TaNbCo2 (P21/m)

The starting structure is a calculated one from the Alexandria database (agm005689838).

How was it computed?
The geometry is from r2SCAN (VASP, 500 eV cutoff) under symmetry constraints. Values from PBEsol (VASP) and the machine-learned potential MACE-MPA-0 follow a separate relaxation.

Computing times, on virtual CPUs of a shared Intel Xeon server
Method | k-points | One run
r2SCAN (VASP) | 8×10×7 | not given
r2SCAN (GPAW) | 8×10×7 | 14 min on 8 CPUs
PBEsol (VASP) | 8×10×7 | not given
SCAN+rVV10 (VASP) | 8×10×7 | not given
MACE-MPA-0 | n/a | under 1 s on 1 CPU
One run is the wall time to compute the 8-atom cell from scratch, at fixed geometry with those k-points, plus any analysis of its bands, orbitals and charges, which differs between methods.

The properties listed below are for a state with no moment on Co. The density of states is a broadened average over interpolated bands, and can be 20% or more from the value at the Fermi level itself.

Where are the atoms?
data_TaNbCo2
_symmetry_space_group_name_H-M 'P21/m'
_symmetry_Int_Tables_number 11
_cell_length_a 4.986
_cell_length_b 3.927
_cell_length_c 6.061
_cell_angle_alpha 90
_cell_angle_beta 107.7
_cell_angle_gamma 90
loop_
_atom_site_label
_atom_site_fract_x
_atom_site_fract_y
_atom_site_fract_z
Co1 0.322 0.25 0.7046
Co2 0.3215 0.25 0.2063
Nb1 0.7829 0.25 0.0714
Ta1 0.2186 0.75 0.4303

What does the calculation predict?
Property | r2SCAN | PBEsol | MACE-MPA-0
Formation energy (eV/atom) | −0.111 | −0.223 | −0.187
Volume per atom (Å³) | 14.13 | 13.89 | 14.35
Bulk modulus (GPa) | n/a | n/a | 214
Density of states at E_F (states/eV per atom) | 0.51 | 0.61 | n/a

It has no band gap in r2SCAN.

What is known of its stability?
At 0 K, MACE-MPA-0 finds it unstable, with imaginary vibration in a supercell of 64 atoms (down to 95i cm⁻¹).